Trigonal PbGe2Si5 from first principles

This crystal was built from SnGe2Si5 (R3m; itself made from Si by substitution) by replacing Sn by Pb.

Method
Structure relaxed by PBE in the program VASP. Relaxed separately: the machine-learned potential SevenNet-0.

Computing times, on virtual CPUs of a shared server
Method | k-points | One run
PBE (VASP) | 11×11×11 | 3.6 min on 4 CPUs
LAK (VASP) | 11×11×11 | 6.1 min on 4 CPUs
SevenNet-0 | n/a | under 1 s on 1 CPU
One run is the wall time to compute the 8-atom cell from scratch, at fixed geometry with those k-points, plus any analysis of its bands, orbitals and charges, which differs between methods.

The density of states is a broadened average over interpolated bands, and can be 20% or more from the value at the Fermi level itself.

Structure
Trigonal, R3m (No. 160, hexagonal axes), with a = 4.033 Å, c = 39.986 Å
Si 3a (0, 0, 0.9399), 3a (0, 0, 0.8814), 3a (0, 0, 0.4341), 3a (0, 0, 0.1187), 3a (0, 0, 0.3749)
Ge 3a (0, 0, 0.6261), 3a (0, 0, 0.6887)
Pb 3a (0, 0, 0.1862)

Stability
At 0 K, SevenNet-0 finds no imaginary vibration in a supercell of 32 atoms. In PBE it is unstable against its elements.

Properties
Property | Method and value
Formation energy (eV/atom) | PBE gives 0.184, SevenNet-0 gives 0.189
Volume per atom (Å³) | PBE gives 23.46, SevenNet-0 gives 23.58
Bulk modulus (GPa) | SevenNet-0 gives 56
Density of states at E_F (states/eV per atom) | PBE gives 0.11

It has no band gap in PBE.